Orthorhombic Ir5RhPt2Al8 from first principles

Ir5RhPt2Al8 was built from Ru3PtAl4 (Pmmm) by replacing Ru by Rh, then replacing 83.3% of the Rh by Ir in an ordered pattern.

The geometry is from r2SCAN (our DFT code, 500 eV cutoff) under symmetry constraints. Values from the hybrid HSE06 (our DFT code), PBEsol (our DFT code) and the machine-learned potential PET-OMat-S follow a separate relaxation.

Computing times, on virtual CPUs of a shared AMD EPYC server
Method | k-points | One run
r2SCAN (our DFT code) | 6×6×6 | 88 s on 1 CPU
r2SCAN (VASP) | 6×6×6 | not given
PBEsol (our DFT code) | 6×6×6 | 70 s on 1 CPU
MS-PBEl (VASP) | 6×6×6 | not given
r2SCAN+SOC (our DFT code) | 6×6×6 | 82 s on 4 CPUs
HSE06 (our DFT code) | 6×6×6 | 73 s on 8 CPUs
PET-OMat-S | n/a | under 1 s on 1 CPU
One run is the wall time to compute the 16-atom cell from scratch, at fixed geometry with those k-points, plus any analysis of its bands, orbitals and charges, which differs between methods.

HSE06 tends to make a metal's bands too wide and its moments too large, so a GGA is often nearer to measurement. The density of states is a broadened average over interpolated bands, and can be 20% or more from the value at the Fermi level itself.

Property | Method and value
Formation energy (eV/atom) | r2SCAN gives −1.024, HSE06 gives −1.148, PBEsol gives −0.938, PET-OMat-S gives −0.945
Volume per atom (Å³) | r2SCAN gives 13.67, HSE06 gives 13.57, PBEsol gives 13.60, PET-OMat-S gives 13.96
Bulk modulus (GPa) | PET-OMat-S gives 209
Density of states within 0.4 eV of E_F (states/eV per atom) | r2SCAN gives 0.24, HSE06 gives 0.19, PBEsol gives 0.25

It has no band gap in r2SCAN. It has none in HSE06 either.

At 0 K, PBEsol finds no imaginary vibration at the zone centre.

The crystal is orthorhombic (Fmmm). Its primitive cell in extended XYZ format, in Å:
16
Lattice="-3.2565 4.0967 0 -3.2565 -4.0967 0 3.2565 0 8.1952" pbc="T T T"
Al -1.628 -2.048 0
Al -1.628 2.048 0
Al -1.628 -2.048 4.098
Al -1.628 2.048 4.098
Al -4.891 0 1.998
Al -1.622 0 1.998
Al 1.634 0 6.197
Al -1.634 0 6.197
Rh 0 0 0
Ir -3.256 0 0
Ir -3.256 -2.049 2.07
Ir -3.256 2.049 2.07
Ir 0 2.049 6.125
Ir 0 -2.049 6.125
Pt 0 0 4.096
Pt -3.256 0 4.099